Cubic ScTiW4 from first principles

This crystal was derived from ScZrW4 (F-43m) by replacing Zr by Ti.

Method
r2SCAN: meta-GGA DFT (our DFT code), gave the structure
PBEsol: plane-wave DFT (our DFT code), relaxed for itself

Computing times, on virtual CPUs of a shared AMD EPYC server
Method | k-points | One run
r2SCAN (our DFT code) | 8×8×8 | 45 s on 1 CPU
PBEsol (our DFT code) | 8×8×8 | 18 s on 1 CPU
SCAN (VASP) | 8×8×8 | not given
mBEEF (VASP) | 8×8×8 | not given
HSE06 (our DFT code) | 7×7×7 | 64 s on 4 CPUs
HISS (our DFT code) | 7×7×7 | 63 s on 4 CPUs
PBEsol+DMFT (w2dynamics) | 14×14×14 | not given
One run is the wall time to compute the 6-atom cell from scratch, at fixed geometry with those k-points, plus any analysis of its bands, orbitals and charges, which differs between methods. DMFT's k-points and times are for primitive cells, which can have fewer atoms, and one run covers its bands and all the iterations of its loop.

The plasma energy is the unscreened one, from the bands' slopes on the Fermi surface, which was sampled on a fine grid of its own, and not on the k-mesh. It is not the plasmon's energy, which is shifted by transitions between bands. Among metals that have been measured, Drude fits to optical data mostly come within 10% of such values for simple and noble metals. They are up to about 40% lower for transition metals and their compounds, and lower still for strongly correlated ones. Spin-orbit coupling can matter with W: in tests on metals with 5d elements, it lowered the plasma energy by 5% typically and 17% at most. The resistivity is only the part that phonons cause in a perfect, ordered crystal, by the Boltzmann equation with harmonic phonons and no thermal expansion. In tests, half of 74 compounds measured 1.1 to 2 times r2SCAN's value, or 1.2 to 2.1 times PBEsol's, in part from their defects. A quarter measured more, carbides often several times as much, and a few about a third less than was computed. Spin-orbit coupling is left out, and can matter with W: in tests with Ta, W, Re, Ir and Pt, leaving it out put the resistivity 4 to 36% low.

Structure
The crystal is cubic (F-43m). Its primitive cell in POSCAR format:
ScTiW4
1.0
0 3.7601 3.7601
3.7601 0 3.7601
3.7601 3.7601 0
Sc Ti W
1 1 4
Direct
0 0 0
0.75 0.75 0.75
0.3748 0.8756 0.3748
0.3748 0.3748 0.8756
0.3748 0.3748 0.3748
0.8756 0.3748 0.3748

Properties
Formation energy (eV/atom): r2SCAN gives 0.057, PBEsol gives 0.052
Volume per atom (Å³): r2SCAN gives 17.72, PBEsol gives 17.41
Resistivity from phonons at 300 K (mean over directions), in μΩ cm: r2SCAN gives 17.6, PBEsol gives 16.4
Drude plasma energy (mean over directions), in eV: r2SCAN gives 4.05, PBEsol gives 4.11

It has no band gap in r2SCAN, and the states at the Fermi level are mainly W d and Ti d. It has none in HSE06 or HISS either. Dynamical mean-field theory (PBEsol+DMFT in w2dynamics; U = 3.7 eV and J = 0.57 eV on Ti d) describes the paramagnet at 600 K. Such results depend on U and J. The paramagnet is a Fermi liquid. It has a mass enhancement of 1.1 and no large unscreened d moment.

Stability
At 0 K, r2SCAN finds no imaginary vibration in a supercell of 48 atoms. In r2SCAN it is unstable against its elements.